Monoclinic LiTaF6 from first principles

LiTaF6 was derived from LiVF6 (C2/m) by replacing V by Ta.

How was it computed?
Our DFT code relaxed the cell in r2SCAN, with our DFT code's soft PAW datasets, plane waves to 500 eV, Gaussian smearing of 0.02 eV. That geometry also served for the hybrid HSE06 (our DFT code). A copy was also relaxed with PBEsol (our DFT code).

Computing times, on virtual CPUs of a shared AMD EPYC server
Method | k-points | One run
r2SCAN (our DFT code) | 6×6×6 | 30 s on 1 CPU
PBEsol (our DFT code) | 6×6×6 | 23 s on 1 CPU
r2SCAN+D3(BJ) (our DFT code) | 6×6×6 | 23 s on 1 CPU
TASK (VASP) | 6×6×6 | not given
HSE06 (our DFT code) | 4×4×4 | 43 s on 1 CPU
DD-PBE0+SOC (our DFT code) | 4×4×4 | 3.8 min on 2 CPUs
HSE06+BSE (VASP) | 5×5×5 | not given
One run is the wall time to compute the 8-atom cell from scratch, at fixed geometry with those k-points, plus any analysis of its bands, orbitals and charges, which differs between methods. One run of DD-PBE0+SOC (our DFT code) leaves out the run for its permittivity. The time of a method with +BSE in its name includes its semilocal bands and screening, but not the run whose gap it borrows.

Where are the atoms?
The crystal is monoclinic (C2/m). Its primitive cell in fractional coordinates:
a, b, c = 5.41, 5.41, 5.356 Å; α, β, γ = 119.68°, 119.68°, 61.48°
Li 0 0 0
F 0.2573 0.2573 0.1679
F 0.7427 0.7427 0.8321
F 0.7878 0.3008 0.3007
F 0.2122 0.6992 0.6993
F 0.6992 0.2122 0.6993
F 0.3008 0.7878 0.3007
Ta 0.5 0.5 0.5

What does the calculation predict?
Property | Method and value
Band gap (eV) | r2SCAN gives 6.97, HSE06 gives 8.51, PBEsol gives 6.36
Formation energy (eV/atom) | r2SCAN gives −3.489, PBEsol gives −3.253
Volume per atom (Å³) | r2SCAN gives 14.07, PBEsol gives 15.01
Mean static permittivity | r2SCAN gives 5.8, PBEsol gives 6.1
Bulk modulus (GPa) | PBEsol gives 11
Mean electronic permittivity | r2SCAN gives 2.06, PBEsol gives 2.06

In r2SCAN the valence edge is mainly F p; the conduction edge is mainly Ta d and F p. The hybrid DD-PBE0+SOC in our DFT code disagrees on the band gap, giving 12.05 eV. Excitons were added by the Bethe-Salpeter equation (HSE06+BSE, in VASP), on PBEsol bands moved rigidly to the gap of HSE06. In tests, such excitons' binding energies lay up to 35% above those of published calculations. The ions are held still. In a polar crystal their screening weakens the real binding, at times severalfold if it is well under 1 eV. The equation's k-mesh and limited bands can put its refractive index 5% off, or 10% near the absorption edge. HSE06's gap is often 1 to 3 eV too narrow in a wide-gap crystal, and about 1 eV in a thin film, which puts the excitons too low by as much, and an index up to 15% too high. In HSE06+BSE, the lowest direct exciton's binding energy is 3.90 eV, the lowest bright exciton's energy is 5.87 eV and the mean refractive index at 589 nm is 1.53. The binding energy counts from the smallest direct gap, and that exciton is dark or weak.

What has been measured?
A sample of this composition has been made, with a cell that fits R-3 (quoted by Mazej et al., 2007).

What is known of its stability?
At 0 K, r2SCAN finds it unstable, with imaginary vibration at the zone centre (down to 27i cm⁻¹), though PBEsol finds no imaginary vibration at the zone centre.